Relaxed structures: PbSn2Mg2Te5

A uniaxial stress strained PbSn2Mg2Te5 along [110]. Positive strain is tensile. The atoms and the rest of the lattice relaxed, so that the only stress is the imposed one.

PbSn2Mg2Te5 (I4mm), relaxed in HSE06 (VASP):
{"group": "I4mm", "cell": {"a": 4.44, "c": 30.888}, "sites": [["Mg", "2a", 0, 0, 0.1985], ["Mg", "2a", 0, 0, 0.6021], ["Pb", "2a", 0, 0, 0.0031], ["Sn", "2a", 0, 0, 0.3988], ["Sn", "2a", 0, 0, 0.7957], ["Te", "2a", 0, 0, 0.1058], ["Te", "2a", 0, 0, 0.2947], ["Te", "2a", 0, 0, 0.5065], ["Te", "2a", 0, 0, 0.6964], ["Te", "2a", 0, 0, 0.8984]]}

PbSn2Mg2Te5 (I4mm), relaxed in TPSS (VASP):
{"group": "I4mm", "cell": {"a": 4.467, "c": 31.052}, "sites": [["Mg", "2a", 0, 0, 0.1988], ["Mg", "2a", 0, 0, 0.602], ["Pb", "2a", 0, 0, 0.0026], ["Sn", "2a", 0, 0, 0.3995], ["Sn", "2a", 0, 0, 0.7958], ["Te", "2a", 0, 0, 0.1055], ["Te", "2a", 0, 0, 0.2946], ["Te", "2a", 0, 0, 0.5065], ["Te", "2a", 0, 0, 0.6963], ["Te", "2a", 0, 0, 0.8982]]}

PbSn2Mg2Te5 (I4mm), relaxed in LDA (SIESTA):
{"group": "I4mm", "cell": {"a": 4.387, "c": 30.551}, "sites": [["Mg", "2a", 0, 0, 0.1992], ["Mg", "2a", 0, 0, 0.6015], ["Pb", "2a", 0, 0, 0.0023], ["Sn", "2a", 0, 0, 0.3998], ["Sn", "2a", 0, 0, 0.7962], ["Te", "2a", 0, 0, 0.1052], ["Te", "2a", 0, 0, 0.2954], ["Te", "2a", 0, 0, 0.5056], ["Te", "2a", 0, 0, 0.6965], ["Te", "2a", 0, 0, 0.8983]]}

PbSn2Mg2Te5 (I4mm), +1% uniaxial strain along [110], relaxed in HSE06 (VASP):
{"group": "Fmm2", "cell": {"a": 6.275, "b": 6.342, "c": 30.854}, "sites": [["Mg", "4a", 0, 0, 0.1985], ["Mg", "4a", 0, 0, 0.6021], ["Pb", "4a", 0, 0, 0.0032], ["Sn", "4a", 0, 0, 0.3988], ["Sn", "4a", 0, 0, 0.7956], ["Te", "4a", 0, 0, 0.1059], ["Te", "4a", 0, 0, 0.2946], ["Te", "4a", 0, 0, 0.5065], ["Te", "4a", 0, 0, 0.6963], ["Te", "4a", 0, 0, 0.8985]]}

PbSn2Mg2Te5 (I4mm), +1% uniaxial strain along [110], relaxed in PBEsol (VASP):
{"group": "Fmm2", "cell": {"a": 6.229, "b": 6.296, "c": 30.643}, "sites": [["Mg", "4a", 0, 0, 0.199], ["Mg", "4a", 0, 0, 0.6018], ["Pb", "4a", 0, 0, 0.0025], ["Sn", "4a", 0, 0, 0.3997], ["Sn", "4a", 0, 0, 0.7961], ["Te", "4a", 0, 0, 0.1053], ["Te", "4a", 0, 0, 0.2952], ["Te", "4a", 0, 0, 0.5058], ["Te", "4a", 0, 0, 0.6965], ["Te", "4a", 0, 0, 0.8983]]}

PbSn2Mg2Te5 (I4mm), +1% uniaxial strain along [110], relaxed in r2SCAN (VASP):
{"group": "Fmm2", "cell": {"a": 6.302, "b": 6.371, "c": 30.934}, "sites": [["Mg", "4a", 0, 0, 0.1984], ["Mg", "4a", 0, 0, 0.6023], ["Pb", "4a", 0, 0, 0.0029], ["Sn", "4a", 0, 0, 0.3991], ["Sn", "4a", 0, 0, 0.7956], ["Te", "4a", 0, 0, 0.1058], ["Te", "4a", 0, 0, 0.2943], ["Te", "4a", 0, 0, 0.5069], ["Te", "4a", 0, 0, 0.6964], ["Te", "4a", 0, 0, 0.8983]]}

PbSn2Mg2Te5 (I4mm), +1% uniaxial strain along [110], relaxed in LDA (SIESTA):
{"group": "Fmm2", "cell": {"a": 6.2, "b": 6.266, "c": 30.525}, "sites": [["Mg", "4a", 0, 0, 0.1992], ["Mg", "4a", 0, 0, 0.6015], ["Pb", "4a", 0, 0, 0.0024], ["Sn", "4a", 0, 0, 0.3998], ["Sn", "4a", 0, 0, 0.7961], ["Te", "4a", 0, 0, 0.1052], ["Te", "4a", 0, 0, 0.2953], ["Te", "4a", 0, 0, 0.5057], ["Te", "4a", 0, 0, 0.6964], ["Te", "4a", 0, 0, 0.8984]]}

PbSn2Mg2Te5 (I4mm), +2% uniaxial strain along [110], relaxed in HSE06 (VASP):
{"group": "Fmm2", "cell": {"a": 6.271, "b": 6.404, "c": 30.819}, "sites": [["Mg", "4a", 0, 0, 0.1985], ["Mg", "4a", 0, 0, 0.6021], ["Pb", "4a", 0, 0, 0.0034], ["Sn", "4a", 0, 0, 0.3988], ["Sn", "4a", 0, 0, 0.7955], ["Te", "4a", 0, 0, 0.106], ["Te", "4a", 0, 0, 0.2945], ["Te", "4a", 0, 0, 0.5066], ["Te", "4a", 0, 0, 0.6962], ["Te", "4a", 0, 0, 0.8985]]}

PbSn2Mg2Te5 (I4mm), +2% uniaxial strain along [110], relaxed in PBEsol (VASP):
{"group": "Fmm2", "cell": {"a": 6.224, "b": 6.358, "c": 30.615}, "sites": [["Mg", "4a", 0, 0, 0.199], ["Mg", "4a", 0, 0, 0.6018], ["Pb", "4a", 0, 0, 0.0026], ["Sn", "4a", 0, 0, 0.3997], ["Sn", "4a", 0, 0, 0.7961], ["Te", "4a", 0, 0, 0.1053], ["Te", "4a", 0, 0, 0.2951], ["Te", "4a", 0, 0, 0.5058], ["Te", "4a", 0, 0, 0.6964], ["Te", "4a", 0, 0, 0.8983]]}

PbSn2Mg2Te5 (I4mm), +2% uniaxial strain along [110], relaxed in r2SCAN (VASP):
{"group": "Fmm2", "cell": {"a": 6.296, "b": 6.434, "c": 30.901}, "sites": [["Mg", "4a", 0, 0, 0.1984], ["Mg", "4a", 0, 0, 0.6023], ["Pb", "4a", 0, 0, 0.003], ["Sn", "4a", 0, 0, 0.3991], ["Sn", "4a", 0, 0, 0.7955], ["Te", "4a", 0, 0, 0.1058], ["Te", "4a", 0, 0, 0.2943], ["Te", "4a", 0, 0, 0.5069], ["Te", "4a", 0, 0, 0.6963], ["Te", "4a", 0, 0, 0.8983]]}

PbSn2Mg2Te5 (I4mm), +2% uniaxial strain along [110], relaxed in LDA (SIESTA):
{"group": "Fmm2", "cell": {"a": 6.195, "b": 6.328, "c": 30.5}, "sites": [["Mg", "4a", 0, 0, 0.1991], ["Mg", "4a", 0, 0, 0.6015], ["Pb", "4a", 0, 0, 0.0025], ["Sn", "4a", 0, 0, 0.3998], ["Sn", "4a", 0, 0, 0.7961], ["Te", "4a", 0, 0, 0.1053], ["Te", "4a", 0, 0, 0.2952], ["Te", "4a", 0, 0, 0.5057], ["Te", "4a", 0, 0, 0.6964], ["Te", "4a", 0, 0, 0.8984]]}

PbSn2Mg2Te5 (I4mm), +3% uniaxial strain along [110], relaxed in HSE06 (VASP):
{"group": "Fmm2", "cell": {"a": 6.266, "b": 6.467, "c": 30.784}, "sites": [["Mg", "4a", 0, 0, 0.1985], ["Mg", "4a", 0, 0, 0.6021], ["Pb", "4a", 0, 0, 0.0035], ["Sn", "4a", 0, 0, 0.3988], ["Sn", "4a", 0, 0, 0.7954], ["Te", "4a", 0, 0, 0.106], ["Te", "4a", 0, 0, 0.2944], ["Te", "4a", 0, 0, 0.5066], ["Te", "4a", 0, 0, 0.6961], ["Te", "4a", 0, 0, 0.8985]]}

PbSn2Mg2Te5 (I4mm), +3% uniaxial strain along [110], relaxed in PBEsol (VASP):
{"group": "Fmm2", "cell": {"a": 6.22, "b": 6.421, "c": 30.587}, "sites": [["Mg", "4a", 0, 0, 0.1989], ["Mg", "4a", 0, 0, 0.6018], ["Pb", "4a", 0, 0, 0.0027], ["Sn", "4a", 0, 0, 0.3996], ["Sn", "4a", 0, 0, 0.796], ["Te", "4a", 0, 0, 0.1054], ["Te", "4a", 0, 0, 0.2951], ["Te", "4a", 0, 0, 0.5058], ["Te", "4a", 0, 0, 0.6964], ["Te", "4a", 0, 0, 0.8983]]}

PbSn2Mg2Te5 (I4mm), +3% uniaxial strain along [110], relaxed in r2SCAN (VASP):
{"group": "Fmm2", "cell": {"a": 6.291, "b": 6.497, "c": 30.868}, "sites": [["Mg", "4a", 0, 0, 0.1984], ["Mg", "4a", 0, 0, 0.6023], ["Pb", "4a", 0, 0, 0.0032], ["Sn", "4a", 0, 0, 0.3991], ["Sn", "4a", 0, 0, 0.7954], ["Te", "4a", 0, 0, 0.1059], ["Te", "4a", 0, 0, 0.2942], ["Te", "4a", 0, 0, 0.5069], ["Te", "4a", 0, 0, 0.6962], ["Te", "4a", 0, 0, 0.8984]]}

PbSn2Mg2Te5 (I4mm), +3% uniaxial strain along [110], relaxed in TPSS (VASP):
{"group": "Fmm2", "cell": {"a": 6.303, "b": 6.506, "c": 30.961}, "sites": [["Mg", "4a", 0, 0, 0.1988], ["Mg", "4a", 0, 0, 0.602], ["Pb", "4a", 0, 0, 0.003], ["Sn", "4a", 0, 0, 0.3995], ["Sn", "4a", 0, 0, 0.7956], ["Te", "4a", 0, 0, 0.1058], ["Te", "4a", 0, 0, 0.2944], ["Te", "4a", 0, 0, 0.5065], ["Te", "4a", 0, 0, 0.6961], ["Te", "4a", 0, 0, 0.8983]]}

PbSn2Mg2Te5 (I4mm), +3% uniaxial strain along [110], relaxed in LDA (SIESTA):
{"group": "Fmm2", "cell": {"a": 6.191, "b": 6.39, "c": 30.475}, "sites": [["Mg", "4a", 0, 0, 0.1991], ["Mg", "4a", 0, 0, 0.6016], ["Pb", "4a", 0, 0, 0.0026], ["Sn", "4a", 0, 0, 0.3998], ["Sn", "4a", 0, 0, 0.796], ["Te", "4a", 0, 0, 0.1053], ["Te", "4a", 0, 0, 0.2952], ["Te", "4a", 0, 0, 0.5057], ["Te", "4a", 0, 0, 0.6963], ["Te", "4a", 0, 0, 0.8984]]}

PbSn2Mg2Te5 (I4mm), +3% uniaxial strain along [110], other dimensions held, relaxed in HSE06 (VASP):
{"group": "Fmm2", "cell": {"a": 6.279, "b": 6.467, "c": 30.891}, "sites": [["Mg", "4a", 0, 0, 0.1984], ["Mg", "4a", 0, 0, 0.6022], ["Pb", "4a", 0, 0, 0.0035], ["Sn", "4a", 0, 0, 0.3987], ["Sn", "4a", 0, 0, 0.7954], ["Te", "4a", 0, 0, 0.106], ["Te", "4a", 0, 0, 0.2944], ["Te", "4a", 0, 0, 0.5067], ["Te", "4a", 0, 0, 0.6962], ["Te", "4a", 0, 0, 0.8985]]}

PbSn2Mg2Te5 (I4mm), +3% uniaxial strain along [110], other dimensions held, relaxed in PBEsol (VASP):
{"group": "Fmm2", "cell": {"a": 6.234, "b": 6.421, "c": 30.673}, "sites": [["Mg", "4a", 0, 0, 0.1989], ["Mg", "4a", 0, 0, 0.6019], ["Pb", "4a", 0, 0, 0.0027], ["Sn", "4a", 0, 0, 0.3996], ["Sn", "4a", 0, 0, 0.796], ["Te", "4a", 0, 0, 0.1054], ["Te", "4a", 0, 0, 0.295], ["Te", "4a", 0, 0, 0.5058], ["Te", "4a", 0, 0, 0.6964], ["Te", "4a", 0, 0, 0.8983]]}

PbSn2Mg2Te5 (I4mm), +3% uniaxial strain along [110], other dimensions held, relaxed in r2SCAN (VASP):
{"group": "Fmm2", "cell": {"a": 6.308, "b": 6.497, "c": 30.968}, "sites": [["Mg", "4a", 0, 0, 0.1983], ["Mg", "4a", 0, 0, 0.6023], ["Pb", "4a", 0, 0, 0.0032], ["Sn", "4a", 0, 0, 0.3991], ["Sn", "4a", 0, 0, 0.7954], ["Te", "4a", 0, 0, 0.1059], ["Te", "4a", 0, 0, 0.2942], ["Te", "4a", 0, 0, 0.507], ["Te", "4a", 0, 0, 0.6963], ["Te", "4a", 0, 0, 0.8984]]}

PbSn2Mg2Te5 (I4mm), +3% uniaxial strain along [110], other dimensions held, relaxed in LDA (SIESTA):
{"group": "Fmm2", "cell": {"a": 6.204, "b": 6.39, "c": 30.551}, "sites": [["Mg", "4a", 0, 0, 0.1991], ["Mg", "4a", 0, 0, 0.6016], ["Pb", "4a", 0, 0, 0.0026], ["Sn", "4a", 0, 0, 0.3997], ["Sn", "4a", 0, 0, 0.796], ["Te", "4a", 0, 0, 0.1053], ["Te", "4a", 0, 0, 0.2952], ["Te", "4a", 0, 0, 0.5057], ["Te", "4a", 0, 0, 0.6963], ["Te", "4a", 0, 0, 0.8984]]}
